W4ReMo3Sn4 (Amm2)

W4ReMo3Sn4 was derived from WMoSn (I4/mmm) by replacing 25% of the Mo by Re in an ordered pattern.

r2SCAN: meta-GGA DFT (our DFT code), gave the structure
HSE06: hybrid DFT (our DFT code), at the r2SCAN geometry
PBEsol: plane-wave DFT (our DFT code), relaxed for itself
SevenNet-l3i5: machine-learned potential, relaxed for itself

Computing times, on virtual CPUs of a shared AMD EPYC server
Method | k-points | One run
r2SCAN (our DFT code) | 7×7×7 | 3 min on 1 CPU
r2SCAN (GPAW) | 7×7×7 | not given
PBEsol (our DFT code) | 7×7×7 | 2.2 min on 1 CPU
r2SCAN+rVV10 (our DFT code) | 7×7×7 | 1.9 min on 1 CPU
HSE06 (our DFT code) | 7×7×7 | 71 s on 16 CPUs
SevenNet-l3i5 | n/a | under 1 s on 1 CPU
One run is the wall time to compute the 12-atom cell from scratch, at fixed geometry with those k-points, plus any analysis of its bands, orbitals and charges, which differs between methods.

HSE06 tends to make a metal's bands too wide and its moments too large, so a GGA is often nearer to measurement. The density of states is a broadened average over interpolated bands, and can be 20% or more from the value at the Fermi level itself.

Property | r2SCAN | HSE06 | PBEsol | SevenNet-l3i5
Formation energy (eV/atom) | 0.057 | n/a | 0.018 | 0.107
Volume per atom (Å³) | 18.55 | n/a | 18.27 | 19.25
Bulk modulus (GPa) | n/a | n/a | 169 | 125
Density of states within 0.4 eV of E_F (states/eV per atom) | 0.40 | 0.32 | 0.43 | n/a
Shear modulus (GPa) | n/a | n/a | 90 | 38
Debye temperature from elasticity (K) | n/a | n/a | 334 | 222

It has no band gap in r2SCAN, and the states at the Fermi level are mainly Mo d and W d. It has none in HSE06 either.

At 0 K, PBEsol finds no imaginary vibration at the zone centre. In r2SCAN it is unstable against its elements.

data_W4ReMo3Sn4
_symmetry_space_group_name_H-M 'Amm2'
_symmetry_Int_Tables_number 38
_cell_length_a 4.499
_cell_length_b 4.499
_cell_length_c 21.992
_cell_angle_alpha 90
_cell_angle_beta 90
_cell_angle_gamma 90
loop_
_atom_site_label
_atom_site_fract_x
_atom_site_fract_y
_atom_site_fract_z
Re1 0 0 0.6478
Mo1 0.5 0 0.1453
Mo2 0.5 0 0.8533
Mo3 0 0 0.3533
Sn1 0 0 0.9354
Sn2 0.5 0 0.4351
Sn3 0.5 0 0.5652
Sn4 0 0 0.0654
W1 0 0 0.7872
W2 0.5 0 0.2869
W3 0.5 0 0.7126
W4 0 0 0.2126